Relaxed structures: HfTi2N3

In HfTi2N3, one Hf atom in 4 was replaced by Na, Zr or W. All runs used one cell of 24 atoms, in which the atoms and the lattice relaxed.

Na substituting for Hf in HfTi2N3 (P-3m1), 1 in 4, relaxed in r2SCAN (VASP):
{"group": "P-3m1", "cell": {"a": 6.15, "c": 7.457}, "sites": [["Hf", "3f", 0, 0.5, 0.5], ["N", "1a", 0, 0, 0], ["N", "2d", "1/3", "2/3", 0.3266], ["N", "3e", 0, 0.5, 0], ["N", "6i", 0.1726, 0.3453, 0.6783], ["Na", "1b", 0, 0, 0.5], ["Ti", "2d", "1/3", "2/3", 0.8503], ["Ti", "6i", 0.1614, 0.3227, 0.1595]]}

Na substituting for Hf in HfTi2N3 (P-3m1), 1 in 4, relaxed in PBEsol (VASP):
{"group": "P-3m1", "cell": {"a": 6.099, "c": 7.426}, "sites": [["Hf", "3f", 0, 0.5, 0.5], ["N", "1a", 0, 0, 0], ["N", "2d", "1/3", "2/3", 0.3238], ["N", "3e", 0, 0.5, 0], ["N", "6i", 0.1719, 0.3437, 0.6802], ["Na", "1b", 0, 0, 0.5], ["Ti", "2d", "1/3", "2/3", 0.8501], ["Ti", "6i", 0.1633, 0.3266, 0.1603]]}

Zr substituting for Hf in HfTi2N3 (P-3m1), 1 in 4, relaxed in r2SCAN (VASP):
{"group": "P-3m1", "cell": {"a": 6.173, "c": 7.474}, "sites": [["Hf", "3f", 0, 0.5, 0.5], ["N", "1a", 0, 0, 0], ["N", "2d", "1/3", "2/3", 0.326], ["N", "3e", 0, 0.5, 0], ["N", "6i", 0.1692, 0.3385, 0.6768], ["Ti", "2d", "1/3", "2/3", 0.8431], ["Ti", "6i", 0.1658, 0.3316, 0.1575], ["Zr", "1b", 0, 0, 0.5]]}

Zr substituting for Hf in HfTi2N3 (P-3m1), 1 in 4, relaxed in PBEsol (VASP):
{"group": "P-3m1", "cell": {"a": 6.125, "c": 7.426}, "sites": [["Hf", "3f", 0, 0.5, 0.5], ["N", "1a", 0, 0, 0], ["N", "2d", "1/3", "2/3", 0.3237], ["N", "3e", 0, 0.5, 0], ["N", "6i", 0.1688, 0.3376, 0.6786], ["Ti", "2d", "1/3", "2/3", 0.843], ["Ti", "6i", 0.1661, 0.3321, 0.1578], ["Zr", "1b", 0, 0, 0.5]]}

W substituting for Hf in HfTi2N3 (P-3m1), 1 in 4, relaxed in r2SCAN (VASP):
{"group": "P-3m1", "cell": {"a": 6.117, "c": 7.489}, "sites": [["Hf", "3f", 0, 0.5, 0.5], ["N", "1a", 0, 0, 0], ["N", "2d", "1/3", "2/3", 0.326], ["N", "3e", 0, 0.5, 0], ["N", "6i", 0.1686, 0.3373, 0.6762], ["Ti", "2d", "1/3", "2/3", 0.851], ["Ti", "6i", 0.1621, 0.3243, 0.1632], ["W", "1b", 0, 0, 0.5]]}

W substituting for Hf in HfTi2N3 (P-3m1), 1 in 4, relaxed in PBEsol (VASP):
{"group": "P-3m1", "cell": {"a": 6.071, "c": 7.439}, "sites": [["Hf", "3f", 0, 0.5, 0.5], ["N", "1a", 0, 0, 0], ["N", "2d", "1/3", "2/3", 0.3235], ["N", "3e", 0, 0.5, 0], ["N", "6i", 0.167, 0.334, 0.6769], ["Ti", "2d", "1/3", "2/3", 0.8483], ["Ti", "6i", 0.1634, 0.3268, 0.1621], ["W", "1b", 0, 0, 0.5]]}
